Relaxed structures: SnS2

In SnS2, one Sn atom in 9 was replaced by Li, Ge or Pt. All runs used one cell of 27 atoms, in which the atoms and the lattice relaxed.

Li substituting for Sn in SnS2 (P-3m1), 1 in 9, spin-polarized, relaxed in r2SCAN+D3(BJ):
{"group": "R-3m", "cell": {"a": 11.08, "c": 16.538}, "sites": [["Li", "3a", 0, 0, 0], ["S", "18h", 0.1067, 0.5533, 0.5804], ["S", "18h", 0.1106, 0.2211, 0.5791], ["S", "18h", 0.1108, 0.5554, 0.9138], ["Sn", "6c", 0, 0, 0.3333], ["Sn", "18f", 0, 0.331, 0]]}

Li substituting for Sn in SnS2 (P-3m1), 1 in 9, spin-polarized, relaxed in rVV10 (doubtful):
{"group": "R-3m", "cell": {"a": 11.336, "c": 16.328}, "sites": [["Li", "3a", 0, 0, 0], ["S", "18h", 0.1083, 0.5541, 0.578], ["S", "18h", 0.1105, 0.5552, 0.9108], ["S", "18h", 0.1105, 0.221, 0.5765], ["Sn", "6c", 0, 0, 0.3326], ["Sn", "18f", 0, 0.3304, 0]]}

Li substituting for Sn in SnS2 (P-3m1), 1 in 9, spin-polarized, relaxed in r2SCAN+rVV10:
{"group": "R-3m", "cell": {"a": 11.089, "c": 16.562}, "sites": [["Li", "3a", 0, 0, 0], ["S", "18h", 0.1065, 0.5533, 0.5803], ["S", "18h", 0.1106, 0.2212, 0.579], ["S", "18h", 0.1108, 0.5554, 0.9138], ["Sn", "6c", 0, 0, 0.3334], ["Sn", "18f", 0, 0.3311, 0]]}

Ge substituting for Sn in SnS2 (P-3m1), 1 in 9, relaxed in r2SCAN+D3(BJ):
{"group": "R-3m", "cell": {"a": 10.897, "c": 17.877}, "sites": [["Ge", "3a", 0, 0, 0], ["S", "18h", 0.1053, 0.2107, 0.9203], ["S", "18h", 0.1105, 0.5552, 0.9176], ["S", "18h", 0.111, 0.2221, 0.5849], ["Sn", "6c", 0, 0, 0.3323], ["Sn", "18f", 0, 0.3314, 0]]}

Ge substituting for Sn in SnS2 (P-3m1), 1 in 9, relaxed in rVV10:
{"group": "R-3m", "cell": {"a": 11.143, "c": 17.539}, "sites": [["Ge", "3a", 0, 0, 0], ["S", "18h", 0.1057, 0.2114, 0.917], ["S", "18h", 0.1105, 0.5552, 0.9144], ["S", "18h", 0.111, 0.222, 0.5818], ["Sn", "6c", 0, 0, 0.3321], ["Sn", "18f", 0, 0.3315, 0]]}

Ge substituting for Sn in SnS2 (P-3m1), 1 in 9, relaxed in r2SCAN+rVV10:
{"group": "R-3m", "cell": {"a": 10.902, "c": 17.914}, "sites": [["Ge", "3a", 0, 0, 0], ["S", "18h", 0.1054, 0.2107, 0.9203], ["S", "18h", 0.1105, 0.5552, 0.9176], ["S", "18h", 0.111, 0.2221, 0.585], ["Sn", "6c", 0, 0, 0.3323], ["Sn", "18f", 0, 0.3315, 0]]}

Pt substituting for Sn in SnS2 (P-3m1), 1 in 9, relaxed in r2SCAN+D3(BJ):
{"group": "R-3m", "cell": {"a": 10.926, "c": 17.779}, "sites": [["Pt", "3a", 0, 0, 0], ["S", "18h", 0.1039, 0.2079, 0.9229], ["S", "18h", 0.1106, 0.2213, 0.5841], ["S", "18h", 0.1109, 0.2218, 0.2506], ["Sn", "6c", 0, 0, 0.334], ["Sn", "18f", 0, 0.3332, 0]]}

Pt substituting for Sn in SnS2 (P-3m1), 1 in 9, relaxed in rVV10:
{"group": "R-3m", "cell": {"a": 11.171, "c": 17.429}, "sites": [["Pt", "3a", 0, 0, 0], ["S", "18h", 0.1036, 0.2072, 0.92], ["S", "18h", 0.1105, 0.221, 0.581], ["S", "18h", 0.111, 0.222, 0.2472], ["Sn", "6c", 0, 0, 0.3337], ["Sn", "18f", 0, 0.3332, 0]]}

Pt substituting for Sn in SnS2 (P-3m1), 1 in 9, relaxed in r2SCAN+rVV10:
{"group": "R-3m", "cell": {"a": 10.931, "c": 17.823}, "sites": [["Pt", "3a", 0, 0, 0], ["S", "18h", 0.1039, 0.2078, 0.9229], ["S", "18h", 0.1107, 0.2213, 0.5841], ["S", "18h", 0.1109, 0.2218, 0.2507], ["Sn", "6c", 0, 0, 0.3341], ["Sn", "18f", 0, 0.3331, 0]]}
